Relaxed structures from a DFT study of interstitial Cr in BN (P63/mmc)

They can include metastable forms and reference structures, such as a clean host or a free molecule. Learned potentials proposed many of the starting structures, and made any amorphous part.

A periodic cell (B48CrN48, charge +1, net moment 5 μB), relaxed in r2SCAN+rVV10:
97
Lattice="3.7508 -6.4965 6.5286 -7.5016 0 6.5286 -5.001 -8.662 0" pbc="T T T"
Cr -0.01 -0.03 0.009
N -2.501 -5.778 1.728
B -3.748 -5.05 1.743
B -1.249 -5.056 1.681
N -3.751 -3.612 1.689
N -1.25 -3.611 1.723
B -2.503 -2.895 1.74
B -2.487 -7.215 1.784
N -5.002 -5.769 1.816
B 0.002 -2.903 1.775
N -2.508 -1.45 1.809
B -3.723 -9.4 1.947
N -6.253 -7.941 1.917
N -3.747 -7.942 1.924
N 0.002 -1.449 1.921
B -5 -7.193 1.953
B -1.274 -0.738 1.95
N 1.241 -5.046 4.748
B -8.748 -7.938 4.85
N 0.001 -7.215 4.846
B -0.009 -5.772 4.84
B -6.249 -3.615 4.829
B -4.991 -1.449 4.782
B -3.757 -12.264 4.853
N -5.002 -11.546 4.938
N -2.502 -11.55 4.863
B -7.504 -10.105 4.941
B -2.499 -10.104 4.933
N -8.756 -9.381 4.869
N -1.248 -9.383 4.919
B -1.251 -7.939 4.92
N -7.503 -7.217 4.927
B -7.502 -5.773 4.901
N -6.252 -5.052 4.913
N -1.252 -5.051 4.921
B -3.751 -3.608 4.924
B -1.253 -3.608 4.94
N -5.003 -2.885 4.85
N -2.502 -2.885 4.947
B -5.002 -10.103 4.977
N -6.254 -9.383 4.975
N -3.749 -9.384 4.974
B -6.253 -7.939 4.974
B -3.75 -7.939 4.986
N -5.002 -7.217 4.982
N -2.499 -7.218 4.963
B -5.001 -5.773 4.957
B -2.502 -5.774 4.952
N -3.751 -5.05 4.954
N -6.25 -12.276 8.127
B -7.5 -11.553 8.134
B -5.002 -11.552 8.149
N -5.001 -10.11 8.118
B -6.25 -9.386 8.121
B -3.752 -9.387 8.115
N -6.254 -7.942 8.111
N -3.751 -7.943 8.092
N -1.25 -7.944 8.148
B -5.003 -7.221 8.088
B -2.5 -7.221 8.1
N -5.004 -5.776 8.1
N -2.499 -5.777 8.099
B -6.253 -5.055 8.141
B -3.751 -5.057 8.098
B -1.249 -5.055 8.133
N -3.75 -3.614 8.137
N -3.749 -12.275 8.222
B -2.503 -11.546 8.242
N -7.5 -10.109 8.153
N -2.501 -10.108 8.159
B -8.743 -9.388 8.235
B -1.251 -9.387 8.172
N -8.753 -7.945 8.229
B -7.502 -7.221 8.154
B -0.006 -7.223 8.227
N -7.504 -5.777 8.155
N 0.003 -5.78 8.208
N -6.251 -3.61 8.212
B -4.996 -2.896 8.222
B -3.761 -13.711 8.293
N -9.993 -10.114 8.328
B -7.48 -14.421 11.131
B -3.752 -7.967 11.116
N -5.005 -7.217 11.149
B -5.028 -5.758 11.13
N -8.754 -13.71 11.157
N -2.499 -7.218 11.158
N -6.246 -13.71 11.27
B -8.754 -12.257 11.302
B -6.25 -12.265 11.337
B -5.005 -10.11 11.328
N -6.251 -9.382 11.344
N -3.751 -9.392 11.253
B -6.265 -7.945 11.289
N -7.503 -11.549 11.352
N -5.002 -11.548 11.385
B -7.503 -10.104 11.393

A periodic cell (B48CrN48, charge +3, net moment 3 μB), relaxed in r2SCAN+rVV10 with forces of up to 0.17 eV/Å left:
97
Lattice="3.7508 -6.4965 6.5286 -7.5016 0 6.5286 -5.001 -8.662 0" pbc="T T T"
N -6.232 -7.95 1.618
N -3.77 -7.95 1.622
B -2.47 -7.203 1.609
N -2.503 -5.776 1.62
B -1.244 -5.057 1.608
N -1.25 -3.607 1.62
B 0.001 -2.919 1.604
N 0 -1.42 1.619
B -3.742 -5.041 1.691
N -3.75 -3.608 1.683
B -2.505 -2.899 1.691
B -3.702 -9.41 1.818
B -5.001 -7.165 1.822
N -5.001 -5.762 1.76
N -2.512 -1.449 1.763
B -1.296 -0.747 1.82
B -8.734 -7.941 4.841
B -7.502 -5.774 4.847
B -0.021 -5.773 4.849
N 1.236 -5.044 4.77
B -6.243 -3.624 4.844
B -3.76 -12.255 4.853
N -2.499 -11.552 4.913
N -5.003 -11.546 4.875
B -7.498 -10.111 4.909
B -5.002 -10.104 4.899
B -2.502 -10.099 4.921
N -8.755 -9.381 4.908
N -6.253 -9.383 4.876
N -3.751 -9.383 4.885
N -1.252 -9.382 4.934
B -6.249 -7.941 4.888
B -3.752 -7.938 4.905
B -1.259 -7.939 4.918
N -7.498 -7.217 4.852
N -5.002 -7.217 4.873
N -2.502 -7.219 4.9
N 0.002 -7.216 4.908
B -4.998 -5.773 4.891
B -2.504 -5.775 4.902
N -6.252 -5.055 4.861
N -3.751 -5.052 4.905
N -1.254 -5.05 4.881
B -3.747 -3.614 4.914
B -1.254 -3.607 4.89
N -5.006 -2.884 4.911
N -2.503 -2.887 4.912
B -4.973 -1.46 4.923
Cr 3.749 -6.495 6.527
B -3.78 -13.696 8.132
N -6.249 -12.27 8.142
N -3.747 -12.272 8.143
B -5.006 -11.542 8.14
N -5 -10.104 8.149
N -8.753 -7.94 8.145
B -7.493 -7.217 8.135
B -5.003 -7.217 8.149
N -7.502 -5.774 8.119
N 0.002 -5.775 8.146
B -6.25 -5.059 8.133
B -1.256 -5.045 8.146
N -6.253 -3.606 8.14
B -7.499 -11.549 8.163
B -2.509 -11.533 8.21
N -7.5 -10.106 8.172
N -2.5 -10.103 8.193
B -8.732 -9.383 8.204
B -6.249 -9.383 8.152
B -3.753 -9.382 8.164
B -1.253 -9.381 8.207
N -6.251 -7.94 8.153
N -3.753 -7.939 8.182
N -1.253 -7.939 8.203
B -2.505 -7.218 8.167
B -0.017 -7.216 8.213
N -5 -5.772 8.169
N -2.5 -5.775 8.178
B -3.749 -5.052 8.154
N -3.751 -3.61 8.178
B -4.993 -2.902 8.2
N -9.99 -10.112 8.283
B -7.456 -14.409 11.234
B -3.752 -7.992 11.232
B -5.051 -5.746 11.235
N -6.24 -13.709 11.291
N -3.751 -9.395 11.294
N -8.753 -13.736 11.434
B -6.248 -12.258 11.363
B -8.752 -12.237 11.45
N -7.502 -11.549 11.434
N -5.004 -11.547 11.371
B -7.51 -10.099 11.446
B -5.01 -10.115 11.363
N -6.25 -9.381 11.432
B -6.282 -7.954 11.444
N -4.983 -7.205 11.43
N -2.521 -7.206 11.436

A periodic cell (B48CrN48, charge +1, net moment 5 μB), relaxed in r2SCAN+rVV10 with forces of up to 0.13 eV/Å left:
97
Lattice="3.7508 -6.4965 6.5286 -7.5016 0 6.5286 -5.001 -8.662 0" pbc="T T T"
B -3.783 -9.387 1.477
B -0.03 -2.9 1.471
N -0.019 -1.456 1.521
N -3.768 -7.955 1.593
B -2.52 -7.225 1.585
N -2.519 -5.786 1.646
B -1.269 -5.065 1.593
N -1.27 -3.621 1.584
B -1.271 -0.732 1.62
N -6.268 -7.953 1.665
B -5.02 -7.23 1.663
N -5.019 -5.787 1.702
B -3.769 -5.063 1.692
N -3.769 -3.619 1.696
B -2.519 -2.898 1.653
N -2.519 -1.455 1.654
B -7.515 -10.099 4.829
N -8.765 -9.376 4.818
B -8.765 -7.933 4.847
N -7.516 -7.212 4.84
B -7.512 -5.769 4.844
B -5.013 -5.769 4.835
N -6.262 -5.047 4.815
N -3.762 -5.045 4.83
B -6.266 -3.605 4.811
B -3.761 -3.603 4.803
N -5.014 -2.881 4.804
N -2.509 -2.881 4.827
B -5.014 -1.437 4.812
N -6.265 -9.376 4.881
B -6.266 -7.932 4.865
N -5.014 -7.212 4.881
B -2.515 -5.77 4.878
B -0.017 -5.77 4.939
N -1.263 -5.047 4.885
B -1.262 -3.604 4.884
N -5.012 -11.541 4.979
B -5.023 -10.096 4.987
B -3.769 -7.928 4.976
B -1.263 -7.924 5.016
N -2.514 -7.214 4.952
N -0.013 -7.214 4.959
N 1.235 -5.047 5.001
B -3.78 -12.275 5.075
B 0.006 -10.091 5.129
N -3.775 -9.371 5.095
B -1.252 -12.294 5.21
N -2.515 -11.543 5.227
B -2.531 -10.074 5.227
N -1.259 -9.374 5.151
B -5.048 -2.915 7.736
B -7.495 -11.562 7.909
N -10.02 -10.116 7.857
N -7.514 -10.113 7.944
B -8.76 -9.372 7.898
N -6.285 -3.627 7.852
N -3.768 -3.618 7.859
N -8.771 -7.948 8.034
N -5.02 -5.782 8.033
B -6.275 -5.07 7.982
B -3.767 -5.077 8
N -6.266 -12.281 8.06
B -6.259 -9.386 8.076
N -6.269 -7.947 8.102
B -7.518 -7.226 8.075
B -5.017 -7.227 8.118
N -7.52 -5.786 8.077
N -2.52 -5.781 8.108
B -1.265 -5.065 8.119
B -3.769 -13.726 8.202
N -3.769 -12.282 8.211
B -5.014 -11.558 8.151
B -2.519 -11.558 8.242
N -5.022 -10.115 8.16
N -2.521 -10.114 8.238
B -3.771 -9.39 8.208
B -1.269 -9.393 8.237
N -3.769 -7.947 8.184
N -1.269 -7.949 8.215
B -2.518 -7.228 8.177
B -0.018 -7.228 8.199
N -0.019 -5.784 8.184
Cr -9.24 -11.073 9.776
N -6.265 -13.704 11.443
N -5.011 -11.541 11.426
B -5.011 -10.098 11.438
N -3.764 -9.377 11.373
B -3.764 -7.935 11.403
N -2.513 -7.211 11.391
B -7.509 -14.436 11.475
B -6.252 -12.265 11.516
N -6.261 -9.375 11.522
B -6.262 -7.93 11.485
N -5.013 -7.211 11.453
B -5.017 -5.774 11.531
N -8.763 -13.721 11.601
N -7.509 -11.545 11.662

A periodic cell (B48CrN48, charge +1, net moment 1 μB), relaxed in r2SCAN+rVV10:
97
Lattice="3.7508 -6.4965 6.5286 -7.5016 0 6.5286 -5.001 -8.662 0" pbc="T T T"
B -3.794 -9.385 1.641
N -6.273 -7.954 1.634
N -3.775 -7.951 1.637
B -5.028 -7.228 1.634
B -2.527 -7.22 1.607
N -5.023 -5.786 1.625
N -2.527 -5.782 1.602
B -3.776 -5.061 1.622
B -1.276 -5.063 1.6
N -3.777 -3.619 1.62
N -1.277 -3.622 1.605
B -2.526 -2.9 1.62
B -0.033 -2.902 1.61
N -2.524 -1.459 1.628
N -0.024 -1.457 1.64
B -1.278 -0.733 1.635
B -3.787 -12.276 4.874
N -5.019 -11.544 4.872
N -2.515 -11.543 4.907
B -7.523 -10.103 4.882
B -5.03 -10.098 4.896
B -2.548 -10.083 4.942
N -8.77 -9.381 4.888
N -6.275 -9.379 4.894
N -3.786 -9.369 4.922
N -1.268 -9.382 4.9
B -8.766 -7.939 4.877
B -6.272 -7.935 4.888
B -3.778 -7.928 4.896
B -1.269 -7.915 4.869
N -7.52 -7.214 4.876
N -5.023 -7.211 4.892
N -2.52 -7.214 4.871
N -0.017 -7.215 4.87
B -7.516 -5.772 4.873
B -5.02 -5.769 4.883
B -2.52 -5.767 4.872
B -0.02 -5.769 4.869
N -6.268 -5.049 4.879
N -3.768 -5.048 4.882
N -1.267 -5.049 4.866
N 1.234 -5.049 4.874
B -6.266 -3.607 4.888
B -3.769 -3.606 4.879
B -1.272 -3.606 4.872
N -5.017 -2.884 4.89
N -2.518 -2.884 4.883
B -5.017 -1.443 4.889
N -6.257 -12.295 8.122
B -7.495 -11.58 8.101
B -5.015 -11.566 8.149
N -10.024 -10.119 8.137
N -7.529 -10.12 8.133
B -8.777 -9.362 8.094
N -8.777 -7.933 8.109
B -7.525 -7.223 8.135
N -7.527 -5.786 8.13
B -6.281 -5.07 8.139
B -1.264 -5.074 8.148
N -6.291 -3.631 8.116
N -3.774 -3.619 8.14
B -5.054 -2.917 8.1
B -3.771 -13.729 8.154
N -3.77 -12.285 8.15
B -2.522 -11.562 8.161
N -5.024 -10.119 8.173
N -2.524 -10.119 8.161
B -6.257 -9.387 8.169
B -3.77 -9.396 8.174
B -1.275 -9.396 8.163
N -6.276 -7.953 8.167
N -3.774 -7.953 8.179
N -1.273 -7.953 8.161
B -5.021 -7.233 8.173
B -2.521 -7.236 8.172
B -0.021 -7.233 8.158
N -5.025 -5.787 8.171
N -2.522 -5.789 8.173
N -0.019 -5.792 8.152
B -3.772 -5.087 8.172
Cr -8.777 -10.83 9.786
B -7.516 -14.443 11.433
N -6.269 -13.712 11.402
B -6.25 -12.278 11.396
N -7.521 -11.544 11.429
N -5.018 -11.544 11.395
B -5.008 -10.099 11.424
N -6.251 -9.371 11.448
N -3.762 -9.38 11.43
B -6.261 -7.931 11.427
B -3.765 -7.939 11.437
N -5.016 -7.215 11.436
N -2.515 -7.219 11.437
B -5.019 -5.778 11.434
N -8.768 -13.729 11.46
B -8.769 -12.301 11.475
B -7.489 -10.085 11.466

A periodic cell (B48CrN48, charge +1, net moment 3 μB), relaxed in r2SCAN+rVV10 with forces of up to 0.11 eV/Å left:
97
Lattice="3.7508 -6.4965 6.5286 -7.5016 0 6.5286 -5.001 -8.662 0" pbc="T T T"
B -3.788 -9.387 1.611
N -3.775 -7.954 1.632
B -2.527 -7.224 1.589
N -2.529 -5.786 1.615
B -1.278 -5.065 1.604
N -1.279 -3.623 1.617
B -2.529 -2.902 1.641
B -0.034 -2.904 1.603
N -2.526 -1.46 1.648
N -0.021 -1.459 1.632
B -1.278 -0.737 1.648
N -6.277 -7.958 1.658
B -5.03 -7.232 1.657
N -5.028 -5.79 1.665
B -3.779 -5.066 1.653
N -3.779 -3.623 1.652
B -3.764 -3.604 4.849
B -7.521 -10.1 4.856
N -8.769 -9.375 4.851
N -6.273 -9.377 4.885
N -1.279 -9.394 4.935
B -8.766 -7.933 4.855
B -6.268 -7.933 4.874
B -3.775 -7.928 4.933
B -1.269 -7.922 4.886
N -7.518 -7.212 4.853
N -5.018 -7.21 4.886
N -2.517 -7.217 4.887
N -0.017 -7.218 4.877
B -7.514 -5.77 4.857
B -5.016 -5.767 4.865
B -2.517 -5.769 4.867
B -0.019 -5.77 4.898
N -6.266 -5.047 4.859
N -3.764 -5.047 4.864
N -1.267 -5.05 4.872
B -6.263 -3.604 4.865
B -1.267 -3.606 4.886
N -5.012 -2.883 4.859
N -2.513 -2.882 4.86
B -5.015 -1.441 4.859
B -3.787 -12.276 5.031
N -5.021 -11.541 4.958
B -5.031 -10.097 4.963
N -3.78 -9.372 5.035
N 1.232 -5.051 4.963
B -1.277 -12.295 5.068
B -2.555 -10.094 5.126
N -2.533 -11.548 5.151
B -7.486 -11.568 7.918
N -7.512 -10.115 7.889
N -6.262 -12.292 8.014
B -8.767 -9.366 7.968
B -6.258 -9.387 8.014
N -8.775 -7.936 8.038
B -5.014 -11.562 8.087
N -10.014 -10.119 8.066
N -5.023 -10.118 8.092
N -6.273 -7.949 8.08
B -7.523 -7.223 8.074
B -5.023 -7.229 8.145
N -7.528 -5.785 8.115
B -6.281 -5.069 8.124
B -1.268 -5.074 8.115
N -6.289 -3.629 8.094
N -3.762 -3.608 8.101
B -5.053 -2.91 8.052
B -3.775 -13.732 8.172
N -3.775 -12.288 8.164
B -2.526 -11.565 8.191
N -2.527 -10.12 8.188
B -3.774 -9.397 8.162
B -1.277 -9.398 8.195
N -3.777 -7.953 8.175
N -1.277 -7.955 8.182
B -2.525 -7.236 8.18
B -0.024 -7.236 8.178
N -5.022 -5.781 8.161
N -2.523 -5.788 8.161
N -0.024 -5.792 8.161
B -3.769 -5.079 8.154
Cr -8.776 -10.829 9.782
N -6.271 -13.708 11.406
B -6.255 -12.275 11.422
N -5.019 -11.544 11.396
B -5.007 -10.098 11.424
N -3.761 -9.38 11.413
B -6.262 -7.934 11.436
B -3.763 -7.938 11.43
N -5.015 -7.217 11.448
N -2.513 -7.216 11.425
B -7.519 -14.44 11.451
N -8.771 -13.726 11.531
N -7.532 -11.546 11.497
B -7.489 -10.092 11.507
N -6.253 -9.374 11.46
B -5.021 -5.78 11.494

A periodic cell (B48CrN48, charge -1, net moment 3 μB), relaxed in r2SCAN+rVV10 with forces of up to 0.15 eV/Å left:
97
Lattice="3.7508 -6.4965 6.5286 -7.5016 0 6.5286 -5.001 -8.662 0" pbc="T T T"
N -3.743 -3.622 1.643
B -3.749 -9.387 1.658
N -6.249 -7.948 1.679
N -3.752 -7.945 1.675
B -5.001 -7.223 1.666
B -2.503 -7.223 1.66
N -5.002 -5.781 1.659
N -2.499 -5.781 1.666
B -3.749 -5.062 1.655
B -1.247 -5.062 1.654
N -1.244 -3.618 1.657
B -2.494 -2.898 1.655
B 0.008 -2.894 1.65
N -2.491 -1.456 1.662
N 0.004 -1.451 1.671
B -1.246 -0.729 1.666
B -3.734 -12.294 4.922
N -4.981 -11.563 4.897
N -2.482 -11.567 4.93
B -7.482 -10.122 4.908
B -4.981 -10.123 4.889
B -2.478 -10.127 4.903
N -8.728 -9.4 4.945
N -6.229 -9.4 4.895
N -3.729 -9.404 4.881
N -1.228 -9.405 4.906
B -6.223 -7.956 4.897
B -3.724 -7.96 4.882
B -1.224 -7.96 4.902
N -7.468 -7.237 4.923
N -4.973 -7.238 4.875
N -2.475 -7.238 4.876
N 0.02 -7.236 4.925
B -7.473 -5.794 4.911
B -4.975 -5.795 4.881
B -2.479 -5.795 4.885
B 0.017 -5.789 4.919
N -6.223 -5.074 4.885
N -3.727 -5.072 4.872
N -1.234 -5.067 4.891
N 1.256 -5.065 4.945
B -6.229 -3.632 4.908
B -3.73 -3.628 4.891
B -1.23 -3.625 4.891
N -4.977 -2.907 4.908
N -2.48 -2.904 4.891
B -8.722 -7.951 4.968
N -9.949 -7.223 5.031
B -4.979 -1.464 4.974
N -6.227 -0.751 5.095
N -3.757 -7.965 7.962
B -5.01 -7.234 8.045
N -5.01 -5.784 7.989
N -2.494 -5.781 7.965
N -6.252 -12.28 8.143
B -7.505 -11.55 8.123
N -7.504 -10.108 8.146
N -5.006 -10.116 8.131
N -2.497 -10.116 8.128
B -6.256 -9.39 8.135
B -3.753 -9.395 8.074
B -1.242 -9.393 8.137
N -6.265 -7.953 8.116
N -1.227 -7.962 8.113
B -2.489 -7.236 8.101
B -6.249 -5.062 8.102
B -1.249 -5.063 8.104
B -3.749 -5.038 8.089
N -6.247 -3.616 8.145
N -3.751 -3.586 8.071
B -4.996 -2.884 8.125
B -3.751 -13.724 8.188
N -3.752 -12.281 8.18
B -5.005 -11.556 8.161
B -2.502 -11.554 8.169
N -10.003 -10.104 8.168
B -8.752 -9.386 8.165
N -8.757 -7.944 8.178
B -7.505 -7.228 8.154
B 0.006 -7.234 8.158
N -7.502 -5.783 8.159
N 0.002 -5.785 8.168
Cr -3.596 -6.36 9.806
B -7.458 -14.444 11.528
B -8.73 -12.289 11.518
B -6.217 -12.291 11.502
N -7.475 -11.57 11.486
N -4.969 -11.568 11.46
B -7.477 -10.129 11.457
B -4.974 -10.129 11.462
N -6.229 -9.409 11.47
N -3.726 -9.42 11.471
B -6.231 -7.964 11.517
B -3.731 -7.972 11.537
B -4.985 -5.79 11.513
N -8.732 -13.724 11.649
N -4.993 -7.25 11.625

A periodic cell (B48CrN48, charge -1, net moment 1 μB), relaxed in r2SCAN+rVV10 with forces of up to 0.13 eV/Å left:
97
Lattice="3.7508 -6.4965 6.5286 -7.5016 0 6.5286 -5.001 -8.662 0" pbc="T T T"
B -3.744 -5.059 1.643
N -3.743 -3.619 1.624
B -2.495 -2.895 1.643
N -2.495 -1.453 1.65
B -3.749 -9.385 1.662
N -6.248 -7.945 1.686
N -3.75 -7.943 1.675
B -4.999 -7.22 1.667
B -2.498 -7.224 1.656
N -4.996 -5.778 1.653
N -2.494 -5.781 1.658
B -1.243 -5.058 1.666
N -1.242 -3.615 1.663
B 0.007 -2.89 1.667
N 0.002 -1.446 1.672
B -1.249 -0.726 1.667
N -4.984 -11.565 4.92
N -2.478 -11.57 4.938
B -7.478 -10.124 4.894
B -4.978 -10.125 4.899
B -2.476 -10.131 4.892
N -8.727 -9.401 4.896
N -6.227 -9.403 4.897
N -3.725 -9.408 4.879
N -1.224 -9.403 4.875
B -8.723 -7.952 4.935
B -6.223 -7.959 4.907
B -3.723 -7.965 4.9
B -1.224 -7.959 4.878
N -7.469 -7.238 4.924
N -4.973 -7.242 4.892
N -2.475 -7.238 4.881
N 0.027 -7.236 4.882
B -7.474 -5.795 4.92
B -4.976 -5.801 4.898
B -2.48 -5.796 4.897
B 0.02 -5.787 4.93
N -6.222 -5.078 4.906
N -3.73 -5.073 4.886
N -1.234 -5.07 4.914
B -6.229 -3.636 4.89
B -3.73 -3.629 4.885
B -1.231 -3.628 4.912
N -4.979 -2.905 4.872
N -2.481 -2.906 4.891
B -4.976 -1.461 4.891
B -3.735 -12.29 4.955
N 1.251 -5.058 4.996
N -3.75 -7.974 7.869
B -3.749 -9.394 8.001
N -7.502 -10.107 8.146
N -5.004 -10.119 8.096
N -2.493 -10.12 8.088
B -6.251 -9.389 8.124
B -1.245 -9.391 8.121
N -6.259 -7.955 8.133
N -1.236 -7.957 8.135
B -4.986 -7.247 8.142
B -2.512 -7.249 8.139
N -4.993 -5.787 8.117
N -2.506 -5.788 8.11
N -3.752 -3.585 8.134
B -3.751 -13.723 8.205
N -6.254 -12.278 8.193
N -3.75 -12.282 8.18
B -5.002 -11.556 8.162
B -2.498 -11.554 8.153
B -7.505 -11.548 8.159
N -10.002 -10.101 8.169
B -8.749 -9.384 8.16
N -8.751 -7.942 8.169
B -7.494 -7.229 8.172
B -0.001 -7.231 8.179
N -7.496 -5.781 8.205
N -0.003 -5.782 8.214
B -6.244 -5.061 8.194
B -1.255 -5.061 8.196
B -3.75 -5.035 8.171
N -6.247 -3.615 8.198
B -4.997 -2.882 8.169
Cr -3.73 -6.41 9.852
B -7.475 -10.127 11.413
B -4.969 -10.128 11.422
N -6.223 -9.402 11.396
N -3.723 -9.425 11.424
B -6.224 -7.958 11.414
B -3.724 -7.977 11.383
B -7.465 -14.437 11.523
N -6.203 -13.721 11.524
B -8.726 -12.289 11.521
B -6.217 -12.29 11.479
N -7.471 -11.568 11.462
N -4.97 -11.568 11.452
N -4.971 -7.231 11.502
N -2.478 -7.231 11.494
B -4.986 -5.774 11.521
N -8.725 -13.725 11.663

A periodic cell (B100CrN100, charge +2, net moment 4 μB), relaxed in r2SCAN+rVV10:
201
Lattice="12.5026 0 0 6.2513 10.8276 0 0 0 13.0573" pbc="T T T"
Cr 12.5 -0.001 0.001
N 6.254 0.721 1.643
N 8.757 0.72 1.649
B 7.499 1.445 1.635
N 7.503 2.885 1.617
B 6.252 3.608 1.626
B 8.747 3.609 1.632
N 3.753 5.053 1.645
N 6.252 5.052 1.613
N 8.751 5.05 1.626
B 5.003 5.768 1.63
B 7.501 5.767 1.626
B 10 5.771 1.644
N 5.003 7.221 1.637
N 7.502 7.22 1.641
N 12.502 7.215 1.65
N 3.757 0.722 1.746
N 11.273 0.714 1.712
B 5.009 1.446 1.679
B 9.984 1.454 1.668
N 5.004 2.887 1.651
N 10.005 2.883 1.655
B 3.759 3.611 1.681
B 11.248 3.616 1.713
N 11.251 5.049 1.66
N 13.754 5.051 1.68
B 12.502 5.773 1.669
B 15.005 5.771 1.658
N 10.001 7.215 1.656
N 15.003 7.215 1.651
B 6.254 7.917 1.65
B 8.758 7.931 1.703
B 11.254 7.937 1.666
B 13.75 7.937 1.657
B 16.246 7.927 1.69
N 6.257 9.406 1.694
N 11.254 9.383 1.675
N 13.752 9.382 1.652
B 12.503 10.106 1.656
B 14.989 10.104 1.695
B 2.529 1.458 1.825
N 2.506 2.889 1.75
N 12.505 2.894 1.814
B 13.763 3.618 1.761
N 8.762 9.379 1.806
N 16.244 9.377 1.766
B 10.018 10.107 1.755
B 17.466 10.083 1.848
N 1.262 0.726 1.923
B 12.519 1.479 1.921
B 7.544 10.099 1.911
B 3.756 0.724 4.947
B 6.254 0.724 4.917
B 8.752 0.724 4.909
B 11.253 0.726 4.931
N 5.004 1.446 4.925
N 7.505 1.446 4.902
N 10.005 1.446 4.905
N 12.505 1.446 4.933
B 2.504 2.892 4.947
B 5.004 2.89 4.922
B 7.504 2.89 4.904
B 10.004 2.892 4.915
B 12.505 2.894 4.941
N 3.753 3.612 4.926
N 6.254 3.612 4.903
N 8.755 3.612 4.9
N 11.255 3.612 4.921
N 13.755 3.612 4.939
B 3.753 5.056 4.918
B 6.254 5.055 4.905
B 8.755 5.056 4.907
B 11.255 5.057 4.919
B 13.755 5.057 4.927
N 5.003 5.777 4.903
N 7.505 5.777 4.902
N 10.005 5.777 4.909
N 12.505 5.777 4.916
N 15.005 5.777 4.914
B 5.002 7.219 4.911
B 7.506 7.219 4.918
B 10.007 7.22 4.921
B 12.505 7.221 4.915
B 15.004 7.22 4.913
N 6.254 7.943 4.91
N 8.755 7.942 4.925
N 11.255 7.942 4.916
N 13.755 7.942 4.908
N 16.256 7.942 4.907
B 6.254 9.384 4.932
B 8.758 9.384 4.943
B 11.257 9.385 4.927
B 13.754 9.385 4.912
B 16.252 9.384 4.914
N 7.505 10.108 4.936
N 10.005 10.108 4.939
N 12.505 10.108 4.913
N 15.005 10.108 4.906
N 17.506 10.108 4.905
B 1.255 0.726 4.956
N 2.503 1.446 4.953
N 6.249 0.72 8.145
N 8.749 0.72 8.119
N 11.25 0.72 8.121
B 2.502 1.444 8.144
B 5 1.442 8.146
B 7.498 1.442 8.131
B 9.996 1.444 8.114
B 12.5 1.444 8.126
N 7.499 2.885 8.141
N 9.999 2.885 8.133
N 12.5 2.885 8.148
B 3.75 3.608 8.145
B 6.249 3.607 8.142
B 8.748 3.607 8.137
B 11.248 3.609 8.14
B 13.752 3.608 8.147
N 3.749 5.05 8.144
N 6.249 5.05 8.142
N 8.749 5.05 8.149
B 4.999 5.771 8.131
B 7.499 5.77 8.139
B 15.001 5.772 8.14
N 4.999 7.216 8.119
N 7.499 7.216 8.137
N 15.001 7.216 8.132
B 6.249 7.934 8.116
B 8.75 7.936 8.143
B 13.75 7.937 8.136
B 16.25 7.936 8.111
N 6.249 9.381 8.125
N 13.75 9.382 8.133
N 16.251 9.382 8.105
B 7.501 10.102 8.127
B 10.002 10.104 8.149
B 12.5 10.104 8.141
B 14.998 10.103 8.111
B 17.499 10.102 8.101
N 1.248 0.72 8.152
N 3.749 0.72 8.152
N 2.499 2.885 8.151
N 4.999 2.885 8.15
N 11.25 5.05 8.155
N 13.751 5.05 8.155
B 9.999 5.772 8.15
B 12.5 5.773 8.153
N 9.999 7.216 8.158
N 12.5 7.216 8.155
B 11.25 7.938 8.154
N 8.749 9.382 8.153
N 11.25 9.382 8.156
B 11.21 0.729 11.146
B 6.235 9.348 11.138
N 17.492 10.102 11.134
B 1.287 0.744 11.212
N 6.249 7.933 11.244
B 16.225 9.37 11.232
B 8.736 0.721 11.303
N 9.992 1.449 11.251
N 2.51 1.451 11.294
B 4.991 7.209 11.297
B 7.506 7.212 11.345
N 16.248 7.939 11.307
N 7.481 10.114 11.348
N 14.997 10.106 11.311
B 3.765 0.723 11.364
B 6.251 0.722 11.402
N 5.002 1.445 11.406
N 7.5 1.445 11.382
N 12.497 1.422 11.365
B 2.508 2.901 11.369
B 5.004 2.891 11.4
B 7.5 2.89 11.392
B 9.996 2.897 11.354
B 12.5 2.911 11.408
N 3.752 3.612 11.407
N 6.252 3.613 11.408
N 8.753 3.612 11.402
N 11.252 3.608 11.416
N 13.751 3.606 11.421
B 3.749 5.056 11.4
B 6.252 5.054 11.389
B 8.754 5.057 11.414
B 11.253 5.061 11.432
B 13.752 5.06 11.428
N 5 5.777 11.377
N 7.503 5.778 11.398
N 10.003 5.777 11.431
N 12.502 5.776 11.444
N 15.001 5.775 11.413
B 10.007 7.218 11.426
B 12.502 7.22 11.432
B 14.995 7.216 11.377
N 8.749 7.944 11.404
N 11.251 7.942 11.441
N 13.75 7.941 11.407
B 8.77 9.373 11.392
B 11.255 9.382 11.423
B 13.745 9.382 11.378
N 9.997 10.108 11.411
N 12.5 10.106 11.415
